Relaxed structures: BeZn2S3

In BeZn2S3, every S atom was replaced by Se or Te. Each began in the structure of BeZn2S3, and the atoms and the lattice relaxed within its symmetry.

BeZn2S3 (P3m1), relaxed in r2SCAN0 (VASP):
{"group": "P3m1", "cell": {"a": 3.688, "c": 9.078}, "sites": [["Be", "1a", 0, 0, 0.3312], ["S", "1a", 0, 0, 0.1014], ["S", "1b", "1/3", "2/3", 0.7523], ["S", "1c", "2/3", "1/3", 0.4009], ["Zn", "1b", "1/3", "2/3", 0.0069], ["Zn", "1c", "2/3", "1/3", 0.6573]]}

BeZn2S3 (P3m1), relaxed in HSE06 (VASP):
{"group": "P3m1", "cell": {"a": 3.693, "c": 9.1}, "sites": [["Be", "1a", 0, 0, 0.3313], ["S", "1a", 0, 0, 0.1029], ["S", "1b", "1/3", "2/3", 0.7525], ["S", "1c", "2/3", "1/3", 0.3997], ["Zn", "1b", "1/3", "2/3", 0.0076], ["Zn", "1c", "2/3", "1/3", 0.656]]}

BeZn2Te3 (P3m1), relaxed in LDA (GPAW):
{"group": "P3m1", "cell": {"a": 4.132, "c": 10.132}, "sites": [["Be", "1a", 0, 0, 0.3336], ["Te", "1a", 0, 0, 0.0964], ["Te", "1b", "1/3", "2/3", 0.7511], ["Te", "1c", "2/3", "1/3", 0.4045], ["Zn", "1b", "1/3", "2/3", 0.005], ["Zn", "1c", "2/3", "1/3", 0.6595]]}

BeZn2Te3 (P3m1), relaxed in r2SCAN0 (VASP):
{"group": "P3m1", "cell": {"a": 4.202, "c": 10.347}, "sites": [["Be", "1a", 0, 0, 0.3329], ["Te", "1a", 0, 0, 0.0973], ["Te", "1b", "1/3", "2/3", 0.7513], ["Te", "1c", "2/3", "1/3", 0.4045], ["Zn", "1b", "1/3", "2/3", 0.0047], ["Zn", "1c", "2/3", "1/3", 0.6594]]}

BeZn2Se3 (P3m1), held on the lattice of BeZn2S3, relaxed in r2SCAN (VASP):
{"group": "P3m1", "cell": {"a": 3.691, "c": 9.078}, "sites": [["Be", "1a", 0, 0, 0.3357], ["Se", "1a", 0, 0, 0.1024], ["Se", "1b", "1/3", "2/3", 0.752], ["Se", "1c", "2/3", "1/3", 0.3994], ["Zn", "1b", "1/3", "2/3", 0.0058], ["Zn", "1c", "2/3", "1/3", 0.6547]]}

BeZn2Se3 (P3m1), held on the lattice of BeZn2S3, relaxed in PBEsol (Quantum ESPRESSO):
{"group": "P3m1", "cell": {"a": 3.666, "c": 9.02}, "sites": [["Be", "1a", 0, 0, 0.3368], ["Se", "1a", 0, 0, 0.1033], ["Se", "1b", "1/3", "2/3", 0.752], ["Se", "1c", "2/3", "1/3", 0.3982], ["Zn", "1b", "1/3", "2/3", 0.0058], ["Zn", "1c", "2/3", "1/3", 0.6538]]}

BeZn2Se3 (P3m1), held on the lattice of BeZn2S3, relaxed in HSE06 (VASP):
{"group": "P3m1", "cell": {"a": 3.696, "c": 9.108}, "sites": [["Be", "1a", 0, 0, 0.3357], ["Se", "1a", 0, 0, 0.1038], ["Se", "1b", "1/3", "2/3", 0.7522], ["Se", "1c", "2/3", "1/3", 0.3983], ["Zn", "1b", "1/3", "2/3", 0.0061], ["Zn", "1c", "2/3", "1/3", 0.6538]]}
